Relaxed structures from a DFT study of Hf on Zr's site in Pb2ZrTiO6 (R3m)

They can include metastable forms and reference structures, such as a clean host or a free molecule. Learned potentials proposed many of the starting structures, and made any amorphous part.

A periodic cell (HfO36Pb12Ti6Zr5, charge +4), relaxed in r2SCAN:
60
Lattice="5.7339 -6.621 -4.7477 -2.867 8.2762 -4.7477 5.7339 6.621 4.7477" pbc="T T T"
O 4.182 2.504 -7.517
Ti 2.901 1.655 -6.237
O 5.628 -1.623 -5.348
O 2.662 3.362 -5.264
O 1.636 6.247 -5.262
O 4.252 0.965 -5.182
O 4.302 5.813 -5.211
O 7.152 5.949 -5.179
Pb 0.137 3.203 -4.812
Pb 5.835 3.17 -4.834
Pb 3.242 7.846 -4.76
Zr 5.707 -0.013 -3.877
Zr 8.666 4.933 -3.912
Zr 2.942 4.845 -3.805
O 7.169 -1.06 -2.911
O 1.252 4.293 -2.862
O 2.813 6.816 -2.86
O 7.139 8.912 -2.857
O 4.138 -0.747 -2.845
O 0.214 1.749 -2.794
O 5.934 1.73 -2.819
O 7.013 4.21 -2.833
O 8.604 6.658 -2.782
O 4.071 9.105 -2.839
O 2.992 -3.25 -2.698
O 4.242 3.918 -2.655
Pb 2.817 1.521 -2.617
Pb 8.498 1.535 -2.455
Pb 0.074 6.444 -2.528
Pb 6.038 6.626 -2.513
Pb 5.639 -3.23 -2.436
Ti 8.691 -1.822 -1.614
Ti 2.833 -1.578 -1.469
Ti -0.123 3.269 -1.525
Ti 5.875 3.396 -1.541
Ti 3.003 8.221 -1.377
O 2.563 0.064 -0.55
O 1.4 7.479 -0.637
O 2.626 9.955 -0.643
O 8.16 0.026 -0.55
O 4.335 2.289 -0.533
O 10.075 2.345 -0.506
O 1.479 2.722 -0.463
O 5.644 4.952 -0.479
O 7.175 7.401 -0.493
O 4.394 12.361 -0.464
O 7.199 2.658 -0.449
O 4.288 7.563 -0.352
Pb 2.692 4.907 -0.157
Pb 8.591 5.02 -0.089
Pb 2.776 14.776 -0.086
O 4.769 1.355 0.496
Hf 2.605 1.664 0.748
Zr 8.6 1.704 0.926
Zr 5.711 6.559 0.922
O 7.214 5.645 1.923
O 4.293 10.57 1.939
O 3.054 3.283 1.963
O 4.152 5.885 2.076
Pb 5.877 3.233 2.178

A periodic cell (HfO78Pb26Ti13Zr12, charge +4), relaxed in r2SCAN:
130
Lattice="11.4679 -3.3105 4.7477 8.6009 1.6552 -9.4954 2.867 8.2762 9.4954" pbc="T T T"
O 9.965 2.461 -7.595
Ti 8.636 1.668 -6.26
O 7.243 0.74 -5.308
O 12.96 0.72 -5.325
O 15.765 0.868 -5.253
O 10.106 0.958 -5.303
O 8.525 3.306 -5.299
Pb 11.483 3.28 -4.872
Zr 11.476 0.03 -3.865
Zr 17.21 -0.019 -3.882
Zr 8.632 4.922 -3.819
O 12.876 -1.036 -2.883
O 18.722 -0.916 -2.893
O 17.32 1.753 -2.876
O 7.006 4.164 -2.871
O 12.757 4.267 -2.878
O 15.604 -0.702 -2.78
O 5.83 1.698 -2.838
O 11.692 1.76 -2.833
O 10.038 3.905 -2.798
Pb 8.535 1.545 -2.633
Pb 14.376 1.609 -2.502
Pb 11.489 6.64 -2.453
Ti 14.441 -1.749 -1.595
Ti 11.643 3.4 -1.612
Ti 17.203 3.265 -1.496
Ti 5.685 3.364 -1.536
O 8.341 0.061 -0.609
O 13.937 0.067 -0.626
O 10.08 2.309 -0.621
O 15.822 2.326 -0.559
O 4.315 2.437 -0.585
O 18.701 2.552 -0.555
O 11.35 4.981 -0.576
O 12.997 7.343 -0.55
O 10.112 7.563 -0.563
O 15.788 -2.307 -0.478
O 2.872 -0.028 -0.547
O 7.163 2.658 -0.502
O 12.979 2.697 -0.522
O 17.156 4.932 -0.549
Pb 11.86 -0.428 -0.059
Pb 5.666 -0.124 -0.089
Pb 17.258 0.005 -0.065
Pb 8.61 5.034 -0.082
Pb 14.371 4.97 -0.043
Pb 11.499 9.874 -0.018
O 10.53 1.39 0.405
Hf 8.369 1.717 0.728
Zr 2.918 1.63 0.899
Zr 14.324 1.685 0.887
Zr 11.517 6.59 0.859
Zr 17.221 6.598 0.878
O 11.332 -1.442 1.83
O 15.774 0.624 1.824
O 12.688 0.776 1.824
O 7.193 5.564 1.832
O 4.405 0.706 1.889
O 8.833 3.317 1.875
O 3.018 3.387 1.932
O 14.466 3.37 1.942
O 20.19 3.392 1.906
O 12.948 5.622 1.891
O 18.652 5.627 1.923
O 15.653 5.822 1.893
O 9.877 5.885 1.861
O 11.531 8.363 1.876
O 7.163 0.823 1.968
Pb 14.585 -1.785 2.234
Pb 8.789 8.151 2.241
Pb 8.59 -1.778 2.282
Pb 5.655 3.332 2.292
Pb 11.496 3.323 2.26
Pb 17.195 3.371 2.295
Pb 14.372 8.288 2.31
Ti 8.627 4.904 3.217
Ti 11.602 -0.072 3.336
Ti 5.779 -0.002 3.253
Ti 20.078 4.947 3.263
Ti 14.346 4.97 3.269
O 10.002 -0.779 4.096
O 11.325 1.664 4.064
O 17.033 1.687 4.149
O 8.442 6.618 4.131
O 5.612 1.652 4.208
O 18.734 4.023 4.229
O 7.224 4.074 4.178
O 12.988 4.061 4.221
O 4.362 4.277 4.187
O 10.101 4.263 4.196
O 15.867 4.297 4.214
O 14.234 6.631 4.186
O 19.992 6.634 4.183
O 12.905 -0.792 4.3
Pb 17.109 6.673 4.633
Pb 8.67 1.588 4.681
Pb 14.388 1.666 4.726
Pb 5.823 6.545 4.671
Pb 11.532 6.579 4.685
Zr 5.804 3.304 5.595
Zr 11.489 3.305 5.624
Zr 17.215 3.304 5.629
Zr 8.632 8.235 5.579
O 12.927 2.297 6.623
O 9.921 2.515 6.625
O 15.63 2.523 6.613
O 5.878 5.088 6.598
O 10.064 7.255 6.616
O 7.015 7.528 6.608
O 12.696 7.627 6.587
O 7.217 2.372 6.666
O 17.325 5.037 6.728
O 11.696 5.056 6.665
O 4.294 7.33 6.702
Pb 8.628 4.862 7.035
Pb 14.281 4.965 6.99
Pb 11.451 -0.004 7.077
Ti 14.326 1.644 8.005
Ti 5.764 6.599 7.997
Ti 11.434 6.688 7.988
O 14.193 3.381 8.916
O 7.273 5.867 8.908
O 13.131 6.219 8.88
O 12.976 0.75 8.982
O 10.178 5.697 8.965
O 15.803 5.871 9.055
Pb 11.399 3.197 9.433
Zr 14.335 4.867 10.387
O 12.721 4.22 11.358
O 8.707 6.702 11.377

A periodic cell (HfO36Pb12Ti6Zr5, charge +4), relaxed in r2SCAN:
60
Lattice="5.7339 -6.621 -4.7477 -2.867 8.2762 -4.7477 5.7339 6.621 4.7477" pbc="T T T"
O 3.078 0.151 -7.62
O 4.127 2.6 -7.586
Ti 2.932 1.603 -6.208
O 2.65 3.281 -5.286
O 4.291 0.905 -5.154
O 4.43 5.721 -5.204
O 1.466 5.954 -5.216
O 7.43 6.336 -5.222
O 5.681 -1.868 -5.133
Pb 0.164 3.274 -4.877
Pb 5.853 3.241 -4.781
Pb 8.41 8.273 -4.583
Zr 5.689 -0.107 -3.875
Zr 2.902 4.956 -3.875
Zr 8.702 4.97 -3.922
O 3.178 -3.284 -2.881
O 0.221 1.8 -2.948
O 7.08 4.287 -2.906
O 1.383 8.805 -2.88
O 7.138 8.847 -2.908
O 7.216 -0.992 -2.814
Pb 2.961 1.621 -2.765
O 5.947 1.718 -2.835
O 4.318 3.919 -2.796
O 1.274 4.206 -2.802
O 2.923 6.637 -2.77
O 4.15 9.119 -2.806
Pb 8.469 1.622 -2.566
Pb 5.838 -3.45 -2.521
O 4.174 -0.573 -2.535
Pb 0.234 6.587 -2.535
Pb 5.728 6.563 -2.525
Ti 2.953 -1.894 -1.734
Ti -0.083 3.304 -1.596
Ti 8.53 -1.592 -1.533
Ti 5.638 3.247 -1.497
Ti 2.9 8.325 -1.527
O 1.728 0.925 -0.705
O 8.368 0.035 -0.576
O 7.325 2.662 -0.582
O 7.223 7.318 -0.594
O 2.68 9.961 -0.552
O 10.353 1.987 -0.524
O 4.386 2.267 -0.478
O 1.539 2.377 -0.5
O 5.712 4.905 -0.545
O 1.476 7.287 -0.504
O 4.279 7.463 -0.524
O 4.452 12.42 -0.544
Pb 8.307 4.931 -0.387
Pb 5.7 -0.128 -0.187
Pb 2.914 5.248 -0.21
Zr 8.484 1.59 0.811
Zr 5.742 6.656 0.883
Hf 2.973 1.753 1.02
O 7.239 5.595 1.858
O 4.196 5.801 1.868
O 3.068 3.336 2.123
O 4.245 10.577 2.073
Pb 5.689 3.601 2.25

A periodic cell (HfO78Pb26Ti13Zr12, charge +4), relaxed in r2SCAN:
130
Lattice="11.4679 -3.3105 4.7477 8.6009 1.6552 -9.4954 2.867 8.2762 9.4954" pbc="T T T"
O 9.873 2.613 -7.583
Ti 8.634 1.66 -6.276
O 7.249 0.738 -5.335
O 12.976 0.77 -5.256
O 8.402 3.315 -5.266
O 10.066 0.954 -5.237
Pb 11.548 3.293 -4.788
Zr 17.223 0.028 -3.87
Zr 8.593 4.962 -3.857
Zr 11.462 -0.049 -3.834
O 5.919 1.843 -2.997
O 15.65 -0.779 -2.869
O 11.586 1.776 -2.888
O 18.644 -0.971 -2.837
O 12.956 -0.924 -2.811
Pb 8.789 1.671 -2.779
O 17.353 1.766 -2.812
O 10.051 4 -2.838
O 12.765 4.224 -2.832
O 6.98 4.268 -2.809
O 9.888 -0.57 -2.613
Pb 11.454 6.559 -2.471
Pb 14.32 1.67 -2.443
Ti 5.658 3.348 -1.638
Ti 14.377 -1.627 -1.495
Ti 11.457 3.279 -1.474
Ti 17.184 3.342 -1.5
O 7.439 0.924 -0.787
O 2.56 0.063 -0.594
O 4.594 1.978 -0.551
O 10.066 2.263 -0.559
O 7.265 2.374 -0.592
O 12.951 2.545 -0.559
O 10.087 7.49 -0.559
O 14.299 -0.012 -0.508
O 15.836 2.469 -0.506
O 18.693 2.679 -0.533
O 11.352 4.924 -0.529
O 13.034 7.345 -0.548
Pb 17.303 -0.059 -0.194
Pb 11.511 -0.002 -0.113
Pb 14.377 4.922 -0.053
Pb 8.725 5.146 -0.066
Pb 5.566 -0.001 0.189
Zr 2.796 1.699 0.858
Zr 14.334 1.659 0.894
Zr 11.539 6.654 0.873
Hf 8.664 1.757 0.959
O 9.976 0.535 1.793
O 6.981 0.929 1.826
O 15.659 5.919 1.834
O 11.699 -1.592 1.936
O 5.896 -1.495 1.906
O 4.26 0.594 1.859
O 12.708 0.94 1.865
O 3.137 3.408 1.891
O 14.443 3.437 1.858
O 20.234 3.431 1.852
O 18.642 5.629 1.892
O 7.254 5.701 1.943
O 12.944 5.668 1.942
O 9.959 5.863 1.878
O 11.634 8.392 1.901
O 8.749 3.404 1.953
O 15.677 0.65 2.097
Pb 14.298 -1.706 2.221
Pb 17.287 3.437 2.239
Pb 8.661 -1.639 2.261
Pb 5.686 3.328 2.281
Pb 11.556 3.411 2.267
Pb 14.384 8.236 2.315
Pb 8.607 8.329 2.275
Ti 11.502 0.015 3.224
Ti 20.114 5.002 3.243
Ti 5.758 0.011 3.335
Ti 8.592 4.984 3.268
Ti 14.373 4.971 3.257
O 11.302 1.674 4.141
O 15.875 4.176 4.136
O 10.143 -0.938 4.189
O 7.241 -0.676 4.217
O 13.03 -0.596 4.199
O 5.603 1.696 4.185
O 13.029 4.009 4.192
O 18.731 3.968 4.157
O 4.372 4.311 4.241
O 10.181 4.339 4.201
O 8.623 6.641 4.209
O 14.298 6.608 4.244
O 19.965 6.597 4.217
O 7.292 4.086 4.27
O 17.148 1.43 4.355
Pb 11.262 6.616 4.479
Pb 11.432 -3.277 4.661
Pb 8.581 1.688 4.715
Pb 14.36 1.742 4.667
Pb 17.219 6.625 4.72
Pb 5.757 6.685 4.671
Zr 11.475 3.246 5.574
Zr 17.266 3.271 5.6
Zr 8.636 8.309 5.643
Zr 5.738 3.359 5.659
O 7.184 2.314 6.629
O 12.926 2.257 6.596
O 9.886 2.574 6.611
O 17.273 5.062 6.585
O 4.333 7.244 6.597
O 10.132 7.279 6.579
O 7.007 7.616 6.613
O 15.632 2.624 6.652
O 11.703 4.999 6.688
O 6.024 5.069 6.752
Pb 11.419 0.036 7.048
Pb 14.574 4.853 6.986
Pb 8.533 5.02 6.969
Ti 11.543 6.41 7.8
Ti 14.338 1.646 8.002
Ti 5.662 6.715 7.96
O 12.959 0.753 8.939
O 14.166 3.334 8.911
O 8.45 3.453 8.877
O 15.89 5.658 8.945
O 18.738 5.869 8.883
O 10.154 5.957 8.994
O 12.939 6.04 9.048
O 7.384 6.39 9.016
Pb 11.538 3.223 9.415
Zr 8.681 5.002 10.341
Zr 14.31 4.992 10.341
O 12.772 4.215 11.419

A periodic cell (HfO36Pb12Ti6Zr5, charge +4), relaxed in HSE06:
60
Lattice="5.7339 -6.621 -4.7477 -2.867 8.2762 -4.7477 5.7339 6.621 4.7477" pbc="T T T"
O 4.258 2.334 -7.596
Ti 2.968 1.643 -6.229
O 5.734 -1.643 -5.372
O 1.308 5.536 -5.41
O 4.222 5.908 -5.29
O 4.196 0.726 -5.232
O 2.89 3.244 -5.239
O 7.078 5.734 -5.248
Pb 3.059 -1.603 -4.868
Pb 5.849 3.228 -4.873
Pb 0.149 3.313 -4.881
Pb 8.423 8.231 -4.762
Zr 5.912 -0.102 -3.896
Zr 2.849 5.008 -3.869
Zr 8.602 4.948 -3.843
O 4.004 8.962 -2.963
O 4.374 -1.168 -2.87
O 7.487 -0.93 -2.918
O 5.585 1.627 -2.884
O 1.298 4.032 -2.894
O 7.082 3.963 -2.888
O 1.751 -0.678 -2.797
Pb 3.16 1.85 -2.778
O 4.281 4.082 -2.832
O 8.398 6.697 -2.821
O 2.584 6.768 -2.848
O 7.164 9.219 -2.822
O 1.082 10.593 -2.612
Pb 5.671 -3.433 -2.468
Pb 8.743 1.81 -2.475
Pb 0.071 6.529 -2.478
Pb 5.95 6.543 -2.428
Pb 2.979 11.759 -2.181
Ti 2.931 -1.585 -1.529
Ti -0.023 3.309 -1.533
Ti 5.779 3.274 -1.513
Ti 3.017 8.141 -1.466
Ti 8.537 -1.648 -1.4
O 2.927 10.016 -0.723
O 7.048 2.306 -0.621
O 4.236 2.49 -0.587
O 5.795 4.919 -0.606
O 1.354 7.626 -0.619
O 8.662 -0.024 -0.542
O 1.3 2.45 -0.514
O 9.899 2.618 -0.481
O 4.211 7.322 -0.459
O 7.115 7.498 -0.541
O 4.159 12.594 -0.539
O 3.13 -0.161 -0.382
Pb 5.854 0.039 -0.271
Pb 3.243 4.859 -0.152
Hf 2.677 1.57 0.566
Zr 8.479 1.642 0.88
Zr 5.94 6.637 0.936
O 2.874 3.24 1.936
O 7.935 3.342 1.928
O 4.68 5.206 1.886
O 4.319 10.694 1.923
O 5.536 8.285 1.985

A periodic cell (HfO36Pb12Ti6Zr5, charge +3, net moment 1 μB), relaxed in HSE06:
60
Lattice="5.7339 -6.621 -4.7477 -2.867 8.2762 -4.7477 5.7339 6.621 4.7477" pbc="T T T"
O 4.243 2.33 -7.632
Ti 2.962 1.659 -6.246
O 5.657 -1.658 -5.361
O 1.418 5.654 -5.351
O 2.846 3.249 -5.256
O 7.125 5.825 -5.278
O 4.258 5.892 -5.292
O 4.208 0.777 -5.231
Pb 3.048 -1.628 -4.841
Pb 0.176 3.329 -4.829
Pb 5.863 3.202 -4.745
Pb 8.447 8.164 -4.74
Zr 5.865 -0.085 -3.903
Zr 8.616 4.9 -3.944
Zr 2.897 5.036 -3.88
O 4.313 -1.005 -2.867
O 7.312 -1.006 -2.896
O 1.296 4.11 -2.902
O 8.479 6.647 -2.854
O 2.624 6.831 -2.909
O 7.207 9.034 -2.866
O 4.044 9.082 -2.886
O 5.621 1.674 -2.85
Pb 3.182 1.847 -2.776
O 4.256 4.031 -2.8
O 7.043 4.054 -2.84
Pb 5.635 -3.288 -2.454
Pb 8.787 1.788 -2.499
Pb 0.06 6.509 -2.492
Pb 6.042 6.535 -2.451
O 0.805 10.521 -2.49
Ti 2.922 -1.681 -1.522
Ti 8.629 -1.563 -1.45
Ti -0.037 3.312 -1.548
Ti 5.779 3.277 -1.446
Ti 3.02 8.192 -1.434
O 1.31 2.458 -0.581
O 9.96 2.529 -0.557
O 1.357 7.524 -0.638
O 2.799 9.848 -0.556
O 8.59 0.009 -0.549
O 7.09 2.427 -0.526
O 4.248 2.463 -0.502
O 5.689 4.911 -0.527
O 4.224 7.314 -0.488
O 7.14 7.421 -0.542
O 4.325 12.38 -0.541
O 3.046 -0.155 -0.445
Pb 5.902 -0.04 -0.219
Pb 3.164 5.022 -0.179
Hf 2.639 1.534 0.488
Zr 8.577 1.649 0.896
Zr 5.85 6.617 0.931
O 8.566 3.356 1.918
O 4.273 5.571 1.862
O 5.597 8.34 1.902
O 4.303 10.655 1.903
O 2.81 3.218 1.977
O 7.289 5.699 1.963
Pb 5.987 3.439 2.262

A periodic cell (HfO36Pb12Ti6Zr5, charge +2), relaxed in HSE06:
60
Lattice="5.7339 -6.621 -4.7477 -2.867 8.2762 -4.7477 5.7339 6.621 4.7477" pbc="T T T"
O 4.164 2.349 -7.64
Ti 2.949 1.66 -6.241
O 5.654 -1.655 -5.359
O 1.426 5.674 -5.351
O 7.113 5.781 -5.29
O 4.251 5.85 -5.301
O 4.201 0.787 -5.226
O 2.803 3.234 -5.225
Pb 5.889 3.257 -4.884
Pb 3.041 -1.598 -4.803
Pb 0.202 3.327 -4.841
Pb 8.43 8.186 -4.728
Zr 5.869 -0.057 -3.919
Zr 8.625 4.9 -3.923
Zr 2.913 5.032 -3.884
O 4.337 -0.986 -2.874
O 7.289 -1.038 -2.902
O 1.263 4.175 -2.901
O 8.454 6.644 -2.859
O 2.625 6.836 -2.916
O 7.14 8.982 -2.858
O 4.001 9.119 -2.895
O 5.634 1.661 -2.835
O 4.242 4.044 -2.77
O 7.037 4.064 -2.842
Pb 3.228 1.815 -2.741
Pb 5.694 -3.205 -2.467
Pb 8.791 1.772 -2.484
Pb 0.099 6.464 -2.52
O 0.862 10.399 -2.519
Pb 6.033 6.551 -2.448
Ti 2.879 -1.693 -1.492
Ti 8.633 -1.597 -1.48
Ti -0.022 3.302 -1.535
Ti 5.8 3.286 -1.482
Ti 3.017 8.188 -1.44
O 1.348 7.546 -0.655
O 7.115 2.417 -0.557
O 1.339 2.508 -0.557
O 8.573 -0.032 -0.543
O 4.267 2.444 -0.54
O 9.991 2.474 -0.549
O 5.692 4.901 -0.504
O 4.241 7.347 -0.504
O 7.139 7.409 -0.548
O 2.78 9.855 -0.545
O 4.339 12.388 -0.507
O 3.064 -0.148 -0.406
Pb 5.862 -0.021 -0.241
Pb 3.19 4.907 -0.136
Hf 2.654 1.55 0.557
Zr 8.557 1.667 0.897
Zr 5.86 6.618 0.945
O 2.846 3.245 1.91
O 8.578 3.368 1.914
O 4.267 5.661 1.891
O 5.639 8.369 1.886
O 4.28 10.643 1.933
O 7.324 5.757 1.972
Pb 5.867 3.356 2.249

A periodic cell (HfO36Pb12Ti6Zr5), relaxed in HSE06:
60
Lattice="5.7339 -6.621 -4.7477 -2.867 8.2762 -4.7477 5.7339 6.621 4.7477" pbc="T T T"
O 4.214 2.444 -7.63
Ti 2.868 1.654 -6.235
O 5.727 -1.662 -5.328
O 4.291 0.831 -5.325
O 2.86 3.304 -5.33
O 1.423 5.8 -5.317
O 4.312 5.78 -5.324
O 7.159 5.795 -5.322
Pb 2.867 -1.652 -4.739
Pb 0.003 3.314 -4.743
Pb 5.74 3.313 -4.747
Pb -2.857 8.281 -4.741
Pb 2.866 8.284 -4.737
Zr 5.735 -0.004 -3.861
Zr 2.869 4.963 -3.861
Zr 8.602 4.962 -3.862
O 4.207 -0.873 -2.877
O 7.239 -0.887 -2.874
O 5.729 1.748 -2.877
O 1.352 4.08 -2.877
O 4.376 4.076 -2.876
O 7.083 4.084 -2.876
O 2.873 6.713 -2.877
O 8.613 6.715 -2.88
O 1.506 9.043 -2.883
O 7.239 9.036 -2.877
O 4.216 9.054 -2.878
Pb 5.785 -3.315 -2.415
Pb 2.873 1.663 -2.422
Pb 8.602 1.665 -2.41
Pb -0.007 6.632 -2.412
Pb 5.73 6.639 -2.409
Ti 2.878 -1.658 -1.483
Ti 8.609 -1.657 -1.485
Ti 0.003 3.307 -1.483
Ti 5.732 3.309 -1.485
Ti 2.863 8.276 -1.485
O 2.859 -0.001 -0.575
O 8.595 -0.008 -0.583
O 1.426 2.481 -0.571
O 4.3 2.477 -0.571
O 7.155 2.483 -0.576
O 10.04 2.48 -0.576
O 5.723 4.958 -0.58
O 7.175 7.444 -0.576
O 1.439 7.45 -0.571
O 4.29 7.455 -0.577
O 2.86 9.927 -0.58
O 4.309 12.41 -0.577
Pb 2.869 4.96 0.009
Hf 2.871 1.65 0.869
Zr 8.605 1.653 0.888
Zr 5.733 6.62 0.885
O 2.851 3.399 1.862
O 8.588 3.406 1.868
O 4.213 5.736 1.868
O 7.238 5.737 1.871
O 5.729 8.37 1.87
O 4.381 10.704 1.871
Pb 5.757 3.32 2.334

A periodic cell (HfO36Pb12Ti6Zr5, charge +4), relaxed in DD-RSH-CAM:
60
Lattice="5.7339 -6.621 -4.7477 -2.867 8.2762 -4.7477 5.7339 6.621 4.7477" pbc="T T T"
O 4.221 2.365 -7.612
Pb 2.792 4.839 -7.174
Ti 2.965 1.641 -6.232
O 5.709 -1.639 -5.368
O 1.306 5.57 -5.402
O 2.85 3.248 -5.262
O 7.104 5.736 -5.284
O 4.228 5.889 -5.281
O 4.201 0.745 -5.25
Pb 5.881 3.206 -4.873
Pb 0.153 3.338 -4.852
Pb 3.073 -1.577 -4.841
Pb 8.39 8.247 -4.724
Zr 5.924 -0.119 -3.879
Zr 2.853 5.005 -3.858
Zr 8.608 4.95 -3.832
O 4.014 8.943 -2.959
O 4.349 -1.141 -2.873
O 7.464 -0.95 -2.887
O 5.592 1.623 -2.9
O 4.277 4.046 -2.857
O 7.084 3.957 -2.902
O 1.291 4.063 -2.888
O 1.732 -0.715 -2.802
Pb 3.202 1.846 -2.767
O 8.404 6.7 -2.83
O 2.615 6.751 -2.824
O 7.149 9.202 -2.847
O 1.087 10.614 -2.646
Pb 8.75 1.819 -2.445
Pb 0.095 6.519 -2.439
Pb 5.954 6.548 -2.407
Pb 2.966 11.779 -2.161
Ti 2.908 -1.571 -1.511
Ti -0.018 3.303 -1.531
Ti 5.781 3.271 -1.53
Ti 3.036 8.137 -1.46
Ti 8.521 -1.658 -1.396
O 2.915 10.016 -0.744
O 7.038 2.293 -0.63
O 4.227 2.502 -0.62
O 5.779 4.903 -0.636
O 7.134 7.467 -0.559
O 1.381 7.603 -0.607
O 8.624 -0.046 -0.537
O 1.299 2.476 -0.513
O 9.906 2.599 -0.512
O 4.239 7.336 -0.465
O 4.166 12.574 -0.54
O 3.085 -0.132 -0.406
Pb 5.863 0.028 -0.257
Pb 3.288 4.855 -0.131
Hf 2.661 1.586 0.565
Zr 8.458 1.654 0.883
Zr 5.952 6.652 0.941
O 2.883 3.255 1.921
O 7.908 3.325 1.936
O 4.697 5.204 1.858
O 4.319 10.681 1.914
O 5.579 8.305 1.975

A periodic cell (HfO36Pb12Ti6Zr5, charge +3, net moment 1 μB), relaxed in DD-RSH-CAM:
60
Lattice="5.7339 -6.621 -4.7477 -2.867 8.2762 -4.7477 5.7339 6.621 4.7477" pbc="T T T"
O 4.219 2.345 -7.654
Ti 2.959 1.66 -6.253
O 5.65 -1.655 -5.366
O 1.428 5.682 -5.351
O 4.222 0.795 -5.259
O 2.829 3.249 -5.276
O 7.129 5.823 -5.299
O 4.264 5.893 -5.293
Pb 3.047 -1.624 -4.813
Pb 0.178 3.337 -4.811
Pb 5.874 3.197 -4.726
Pb 8.431 8.159 -4.721
Zr 5.869 -0.095 -3.892
Zr 8.619 4.897 -3.937
Zr 2.9 5.037 -3.876
O 4.302 -0.991 -2.88
O 7.304 -1.005 -2.877
O 5.626 1.673 -2.862
O 1.29 4.13 -2.909
O 8.478 6.646 -2.868
O 2.661 6.818 -2.89
O 7.198 9.019 -2.878
O 4.054 9.078 -2.874
Pb 3.21 1.846 -2.771
O 4.255 4.012 -2.819
O 7.044 4.051 -2.841
Pb 8.787 1.785 -2.468
O 0.777 10.525 -2.522
Pb 5.624 -3.297 -2.422
Pb 0.064 6.509 -2.449
Pb 6.049 6.529 -2.43
Ti -0.041 3.314 -1.554
Ti 2.91 -1.683 -1.52
Ti 8.625 -1.559 -1.447
Ti 5.774 3.271 -1.441
Ti 3.035 8.188 -1.426
O 1.303 2.479 -0.592
O 9.962 2.526 -0.57
O 1.385 7.503 -0.631
O 2.79 9.842 -0.557
O 2.997 -0.146 -0.477
O 8.569 0.003 -0.54
O 7.085 2.423 -0.528
O 4.241 2.451 -0.534
O 5.671 4.901 -0.536
O 4.24 7.316 -0.486
O 7.156 7.403 -0.548
O 4.332 12.361 -0.55
Pb 5.925 -0.054 -0.186
Pb 3.187 5.054 -0.165
Hf 2.617 1.532 0.458
Zr 8.573 1.655 0.904
Zr 5.856 6.624 0.943
O 8.588 3.357 1.918
O 4.26 5.599 1.86
O 5.617 8.353 1.894
O 4.305 10.651 1.895
O 2.813 3.218 1.958
O 7.277 5.672 1.954
Pb 5.986 3.449 2.285

A periodic cell (HfO36Pb12Ti6Zr5, charge +2), relaxed in DD-RSH-CAM:
60
Lattice="5.7339 -6.621 -4.7477 -2.867 8.2762 -4.7477 5.7339 6.621 4.7477" pbc="T T T"
O 4.144 2.354 -7.652
Ti 2.948 1.662 -6.242
O 5.656 -1.65 -5.37
O 1.429 5.696 -5.351
O 7.108 5.776 -5.303
O 4.248 5.855 -5.306
O 4.211 0.798 -5.25
O 2.795 3.239 -5.245
Pb 5.911 3.257 -4.878
Pb 3.041 -1.592 -4.777
Pb 0.207 3.329 -4.821
Pb 8.422 8.182 -4.709
Zr 5.872 -0.061 -3.913
Zr 8.629 4.897 -3.916
Zr 2.914 5.029 -3.88
O 4.332 -0.981 -2.887
O 7.286 -1.028 -2.89
O 1.263 4.178 -2.906
O 8.45 6.644 -2.87
O 2.654 6.826 -2.903
O 7.136 8.976 -2.873
O 4.01 9.108 -2.888
O 5.635 1.662 -2.846
O 4.249 4.031 -2.794
O 7.043 4.055 -2.842
Pb 3.251 1.823 -2.729
Pb 8.784 1.774 -2.458
Pb 0.113 6.46 -2.485
O 0.839 10.409 -2.544
Pb 5.688 -3.204 -2.442
Pb 6.041 6.545 -2.422
Ti 2.87 -1.693 -1.488
Ti 8.627 -1.597 -1.48
Ti -0.026 3.303 -1.537
Ti 5.798 3.283 -1.482
Ti 3.027 8.182 -1.431
O 1.368 7.532 -0.652
O 4.258 2.448 -0.568
O 7.106 2.408 -0.558
O 1.326 2.518 -0.562
O 9.983 2.48 -0.562
O 2.771 9.855 -0.557
O 8.566 -0.037 -0.546
O 5.684 4.896 -0.519
O 4.254 7.352 -0.5
O 7.148 7.404 -0.55
O 4.337 12.379 -0.515
O 3.027 -0.14 -0.433
Pb 5.89 -0.033 -0.21
Pb 3.205 4.918 -0.115
Hf 2.634 1.553 0.547
Zr 8.555 1.673 0.904
Zr 5.863 6.624 0.955
O 2.841 3.252 1.895
O 8.587 3.367 1.915
O 4.263 5.664 1.886
O 5.647 8.372 1.886
O 4.289 10.643 1.92
O 7.319 5.734 1.96
Pb 5.852 3.349 2.28

A periodic cell (HfO36Pb12Ti6Zr5), relaxed in DD-RSH-CAM:
60
Lattice="5.7339 -6.621 -4.7477 -2.867 8.2762 -4.7477 5.7339 6.621 4.7477" pbc="T T T"
Pb 2.875 1.66 -9.468
O 4.211 2.441 -7.635
Ti 2.868 1.654 -6.237
O 5.728 -1.665 -5.336
O 4.289 0.83 -5.335
O 2.862 3.302 -5.338
O 1.421 5.8 -5.327
O 4.312 5.782 -5.334
O 7.158 5.796 -5.331
Pb 2.867 -1.652 -4.718
Pb 0.003 3.314 -4.723
Pb 5.74 3.312 -4.727
Pb 2.867 8.283 -4.715
Zr 5.735 -0.003 -3.856
Zr 2.868 4.964 -3.856
Zr 8.602 4.962 -3.857
O 4.207 -0.875 -2.883
O 7.24 -0.885 -2.879
O 5.729 1.749 -2.883
O 1.35 4.08 -2.883
O 4.378 4.077 -2.882
O 7.082 4.083 -2.883
O 2.872 6.714 -2.882
O 8.611 6.716 -2.885
O 1.511 9.042 -2.888
O 7.241 9.038 -2.882
O 4.217 9.053 -2.883
Pb 5.784 -3.316 -2.391
Pb 2.873 1.663 -2.401
Pb 8.602 1.664 -2.386
Pb -0.007 6.632 -2.386
Pb 5.729 6.638 -2.385
Ti 2.878 -1.658 -1.486
Ti 8.609 -1.656 -1.487
Ti 0.002 3.308 -1.486
Ti 5.733 3.31 -1.488
Ti 2.863 8.276 -1.487
O 2.86 -0.003 -0.586
O 8.596 -0.01 -0.591
O 1.425 2.481 -0.583
O 4.301 2.478 -0.583
O 7.154 2.484 -0.587
O 10.041 2.481 -0.586
O 5.724 4.955 -0.589
O 7.176 7.445 -0.586
O 1.44 7.451 -0.581
O 4.289 7.454 -0.587
O 2.861 9.924 -0.588
O 4.31 12.411 -0.587
Pb 2.869 4.961 0.03
Hf 2.871 1.65 0.872
Zr 8.605 1.654 0.893
Zr 5.733 6.621 0.89
O 2.851 3.403 1.856
O 8.589 3.407 1.863
O 4.213 5.737 1.864
O 7.239 5.738 1.865
O 5.729 8.372 1.864
O 4.382 10.705 1.864
Pb 5.756 3.319 2.359
